Crystal record: Sr2Ir2GeSi (P4mm)

This crystal was built from Sr2Rh2GeSi (P4mm) by replacing Rh by Ir.

VASP relaxed the cell in r2SCAN, with PBE PAW potentials (Si, Ge_d, Sr_sv, Ir), a 500 eV cutoff, Gaussian smearing of 0.1 eV. That geometry also served for the hybrid HSE06 (VASP). A copy was also relaxed with PBEsol (VASP) and TPSS (VASP).

Computing times, on virtual CPUs of a shared Intel Xeon server
Method | k-points | One run
r2SCAN (VASP) | 9×9×4 | 3.9 min on 2 CPUs
PBEsol (VASP) | 9×9×4 | 1.7 min on 1 CPU
TPSS (VASP) | 9×9×4 | 2.3 min on 2 CPUs
HSE06 (VASP) | 8×8×4 | 9.2 min on 16 CPUs
One run is the wall time to compute the 6-atom cell from scratch, at fixed geometry with those k-points, plus any analysis of its bands, orbitals and charges, which differs between methods. HSE06 (VASP) takes its exact exchange from every second k-point along each axis.

Optical values are for the mean permittivity over polarisations, from direct transitions, broadened by 0.1 eV or more, and lack excitons, local fields and phonons. They have a k-mesh of their own (16×16×8), which can leave them a few per cent off. Free electrons have Gaussian fillings of 0.2 eV here, and an assumed damping of 0.1 eV. In tests on known metals, the reflectance of orange or red light was typically 5 points off, but up to 30 in coloured ones such as copper and gold. In tests on known crystals, the index and extinction at 193 nm were typically 0.1 off, and at times 0.6. HSE06 tends to make a metal's bands too wide and its moments too large, so a GGA is often nearer to measurement. The density of states is a broadened average over interpolated bands, and can be 20% or more from the value at the Fermi level itself.

The crystal is tetragonal (P4mm). Its primitive cell in POSCAR format:
Sr2Ir2GeSi
1.0
-4.1332 0 0
0 -4.1332 0
0 0 8.7649
Si Ge Sr Ir
1 1 2 2
Direct
0.5 0.5 0.8314
0 0 0.5382
0 0 0.9964
0.5 0.5 0.388
0.5 0 0.6959
0 0.5 0.6959

Property | r2SCAN | HSE06 | PBEsol | TPSS
Formation energy (eV/atom) | −0.759 | n/a | −0.687 | −0.674
Volume per atom (Å³) | 24.96 | n/a | 23.30 | 23.56
Reflectance at 589 nm (%) | 40.8 | n/a | 42.5 | 42.5
Refractive index at 589 nm | 2.43 | n/a | 2.53 | 2.48
Extinction coefficient at 193 nm | 1.60 | n/a | 1.67 | 1.68
Density of states at E_F (states/eV per atom) | 0.49 | 0.38 | 0.52 | 0.53

It has no band gap in r2SCAN. It has none in HSE06 either. Local-orbital optB88-vdW in the program SIESTA has no result, as it relaxes the crystal to another structure. The machine-learned potential MACE-MPA-0 has no result, as it relaxes the parent to another structure.